Relaxed structures: Mn6NiBi2

Biaxial strain was applied to Mn6NiBi2 in the (10-10) plane. Positive strain is tensile. Indices refer to the conventional cell of the ordered crystal (P-62m). The atoms and the rest of the lattice relaxed, so that the only stress is the imposed one.

Mn6NiBi2 (P-62m), spin-polarized, relaxed in r2SCAN:
{"group": "P-62m", "cell": {"a": 7.509, "c": 3.446}, "sites": [["Bi", "2d", "1/3", "2/3", 0.5], ["Mn", "3f", 0, 0.3393, 0], ["Mn", "3g", 0, 0.7646, 0.5], ["Ni", "1a", 0, 0, 0]]}

Mn6NiBi2 (P-62m), spin-polarized, relaxed in PBEsol:
{"group": "P-62m", "cell": {"a": 7.248, "c": 3.202}, "sites": [["Bi", "2d", "1/3", "2/3", 0.5], ["Mn", "3f", 0, 0.3342, 0], ["Mn", "3g", 0, 0.7532, 0.5], ["Ni", "1a", 0, 0, 0]]}

Mn6NiBi2 (P-62m), spin-polarized, relaxed in HSE03:
{"group": "P-62m", "cell": {"a": 7.678, "c": 3.53}, "sites": [["Bi", "2d", "1/3", "2/3", 0.5], ["Mn", "3f", 0, 0.3434, 0], ["Mn", "3g", 0, 0.767, 0.5], ["Ni", "1a", 0, 0, 0]]}

Mn6NiBi2 (P-62m), spin-polarized, relaxed in HSE06:
{"group": "P-62m", "cell": {"a": 7.665, "c": 3.538}, "sites": [["Bi", "2d", "1/3", "2/3", 0.5], ["Mn", "3f", 0, 0.344, 0], ["Mn", "3g", 0, 0.767, 0.5], ["Ni", "1a", 0, 0, 0]]}

Mn6NiBi2 (P-62m), -1% biaxial strain in the (10-10) plane, spin-polarized, relaxed in r2SCAN:
{"group": "Amm2", "cell": {"a": 3.406, "b": 13.156, "c": 7.441}, "sites": [["Bi", "4e", 0.5, 0.1681, 0.5001], ["Mn", "2a", 0, 0, 0.6575], ["Mn", "2b", 0.5, 0, 0.2394], ["Mn", "4d", 0, 0.1681, 0.1697], ["Mn", "4e", 0.5, 0.1172, 0.8817], ["Ni", "2a", 0, 0, 0.0002]]}

Mn6NiBi2 (P-62m), -1% biaxial strain in the (10-10) plane, spin-polarized, relaxed in PBEsol:
{"group": "Amm2", "cell": {"a": 3.17, "b": 12.695, "c": 7.175}, "sites": [["Bi", "4e", 0.5, 0.1681, 0.5], ["Mn", "2a", 0, 0, 0.6623], ["Mn", "2b", 0.5, 0, 0.2514], ["Mn", "4d", 0, 0.1658, 0.1666], ["Mn", "4e", 0.5, 0.1234, 0.8764], ["Ni", "2a", 0, 0, 0.0002]]}

Mn6NiBi2 (P-62m), -1% biaxial strain in the (10-10) plane, spin-polarized, relaxed in HSE03:
{"group": "Amm2", "cell": {"a": 3.491, "b": 13.457, "c": 7.604}, "sites": [["Bi", "4e", 0.5, 0.1683, 0.5003], ["Mn", "2a", 0, 0, 0.6529], ["Mn", "2b", 0.5, 0, 0.2372], ["Mn", "4d", 0, 0.1699, 0.1718], ["Mn", "4e", 0.5, 0.1156, 0.8827], ["Ni", "2a", 0, 0, 0.0001]]}

Mn6NiBi2 (P-62m), -1% biaxial strain in the (10-10) plane, spin-polarized, relaxed in HSE06:
{"group": "Amm2", "cell": {"a": 3.503, "b": 13.419, "c": 7.587}, "sites": [["Bi", "4e", 0.5, 0.1683, 0.5003], ["Mn", "2a", 0, 0, 0.6522], ["Mn", "2b", 0.5, 0, 0.2369], ["Mn", "4d", 0, 0.1703, 0.1723], ["Mn", "4e", 0.5, 0.1157, 0.8828], ["Ni", "2a", 0, 0, 0.0001]]}

Mn6NiBi2 (P-62m), -2% biaxial strain in the (10-10) plane, spin-polarized, relaxed in r2SCAN:
{"group": "Amm2", "cell": {"a": 3.371, "b": 13.309, "c": 7.366}, "sites": [["Bi", "4e", 0.5, 0.1697, 0.5004], ["Mn", "2a", 0, 0, 0.6537], ["Mn", "2b", 0.5, 0, 0.2439], ["Mn", "4d", 0, 0.1665, 0.1698], ["Mn", "4e", 0.5, 0.1164, 0.8809], ["Ni", "2a", 0, 0, 0.0003]]}

Mn6NiBi2 (P-62m), -2% biaxial strain in the (10-10) plane, spin-polarized, relaxed in PBEsol:
{"group": "Amm2", "cell": {"a": 3.138, "b": 12.842, "c": 7.102}, "sites": [["Bi", "4e", 0.5, 0.1696, 0.5002], ["Mn", "2a", 0, 0, 0.659], ["Mn", "2b", 0.5, 0, 0.2558], ["Mn", "4d", 0, 0.1643, 0.1661], ["Mn", "4e", 0.5, 0.1232, 0.8762], ["Ni", "2a", 0, 0, 0.0002]]}

Mn6NiBi2 (P-62m), -2% biaxial strain in the (10-10) plane, spin-polarized, relaxed in HSE03:
{"group": "Amm2", "cell": {"a": 3.456, "b": 13.62, "c": 7.527}, "sites": [["Bi", "4e", 0.5, 0.17, 0.5006], ["Mn", "2a", 0, 0, 0.6494], ["Mn", "2b", 0.5, 0, 0.2418], ["Mn", "4d", 0, 0.1682, 0.1717], ["Mn", "4e", 0.5, 0.1145, 0.8817], ["Ni", "2a", 0, 0, 0.0007]]}

Mn6NiBi2 (P-62m), -2% biaxial strain in the (10-10) plane, spin-polarized, relaxed in HSE06:
{"group": "Amm2", "cell": {"a": 3.467, "b": 13.587, "c": 7.51}, "sites": [["Bi", "4e", 0.5, 0.17, 0.5006], ["Mn", "2a", 0, 0, 0.6489], ["Mn", "2b", 0.5, 0, 0.2415], ["Mn", "4d", 0, 0.1686, 0.1721], ["Mn", "4e", 0.5, 0.1144, 0.8818], ["Ni", "2a", 0, 0, 0.0007]]}

Mn6NiBi2 (P-62m), -3% biaxial strain in the (10-10) plane, spin-polarized, relaxed in r2SCAN:
{"group": "Amm2", "cell": {"a": 3.337, "b": 13.476, "c": 7.291}, "sites": [["Bi", "4e", 0.5, 0.1713, 0.5008], ["Mn", "2a", 0, 0, 0.6495], ["Mn", "2b", 0.5, 0, 0.2485], ["Mn", "4d", 0, 0.1649, 0.1697], ["Mn", "4e", 0.5, 0.1155, 0.8802], ["Ni", "2a", 0, 0, 0.0006]]}

Mn6NiBi2 (P-62m), -3% biaxial strain in the (10-10) plane, spin-polarized, relaxed in PBEsol:
{"group": "Amm2", "cell": {"a": 3.106, "b": 13.0, "c": 7.03}, "sites": [["Bi", "4e", 0.5, 0.1713, 0.5002], ["Mn", "2a", 0, 0, 0.6556], ["Mn", "2b", 0.5, 0, 0.2608], ["Mn", "4d", 0, 0.1626, 0.1654], ["Mn", "4e", 0.5, 0.1228, 0.8759], ["Ni", "2a", 0, 0, 0.0005]]}

Mn6NiBi2 (P-62m), -3% biaxial strain in the (10-10) plane, spin-polarized, relaxed in HSE03:
{"group": "Amm2", "cell": {"a": 3.421, "b": 13.79, "c": 7.45}, "sites": [["Bi", "4e", 0.5, 0.1714, 0.5013], ["Mn", "2a", 0, 0, 0.6451], ["Mn", "2b", 0.5, 0, 0.2463], ["Mn", "4d", 0, 0.1665, 0.1717], ["Mn", "4e", 0.5, 0.1136, 0.8809], ["Ni", "2a", 0, 0, 0.0007]]}

Mn6NiBi2 (P-62m), -3% biaxial strain in the (10-10) plane, spin-polarized, relaxed in HSE06:
{"group": "Amm2", "cell": {"a": 3.432, "b": 13.749, "c": 7.433}, "sites": [["Bi", "4e", 0.5, 0.1713, 0.5013], ["Mn", "2a", 0, 0, 0.6449], ["Mn", "2b", 0.5, 0, 0.2456], ["Mn", "4d", 0, 0.167, 0.1721], ["Mn", "4e", 0.5, 0.1136, 0.8811], ["Ni", "2a", 0, 0, 0.0007]]}

Mn6NiBi2 (P-62m), -3% biaxial strain in the (10-10) plane, other dimensions held, spin-polarized, relaxed in r2SCAN:
{"group": "Amm2", "cell": {"a": 3.337, "b": 13.018, "c": 7.291}, "sites": [["Bi", "4e", 0.5, 0.169, 0.5003], ["Mn", "2a", 0, 0, 0.6528], ["Mn", "2b", 0.5, 0, 0.2448], ["Mn", "4d", 0, 0.1687, 0.1708], ["Mn", "4e", 0.5, 0.1185, 0.88], ["Ni", "2a", 0, 0, 0.0003]]}

Mn6NiBi2 (P-62m), -3% biaxial strain in the (10-10) plane, other dimensions held, spin-polarized, relaxed in PBEsol:
{"group": "Amm2", "cell": {"a": 3.106, "b": 12.553, "c": 7.03}, "sites": [["Bi", "4e", 0.5, 0.1688, 0.5], ["Mn", "2a", 0, 0, 0.6591], ["Mn", "2b", 0.5, 0, 0.2564], ["Mn", "4d", 0, 0.1662, 0.1671], ["Mn", "4e", 0.5, 0.1248, 0.875], ["Ni", "2a", 0, 0, 0.0001]]}

Mn6NiBi2 (P-62m), -3% biaxial strain in the (10-10) plane, other dimensions held, spin-polarized, relaxed in HSE03:
{"group": "Amm2", "cell": {"a": 3.421, "b": 13.303, "c": 7.45}, "sites": [["Bi", "4e", 0.5, 0.1689, 0.5005], ["Mn", "2a", 0, 0, 0.6486], ["Mn", "2b", 0.5, 0, 0.2421], ["Mn", "4d", 0, 0.1706, 0.1729], ["Mn", "4e", 0.5, 0.1169, 0.881], ["Ni", "2a", 0, 0, 0.0004]]}

Mn6NiBi2 (P-62m), -3% biaxial strain in the (10-10) plane, other dimensions held, spin-polarized, relaxed in HSE06:
{"group": "Amm2", "cell": {"a": 3.432, "b": 13.273, "c": 7.433}, "sites": [["Bi", "4e", 0.5, 0.1689, 0.5005], ["Mn", "2a", 0, 0, 0.6481], ["Mn", "2b", 0.5, 0, 0.2417], ["Mn", "4d", 0, 0.171, 0.1733], ["Mn", "4e", 0.5, 0.1168, 0.8812], ["Ni", "2a", 0, 0, 0.0003]]}
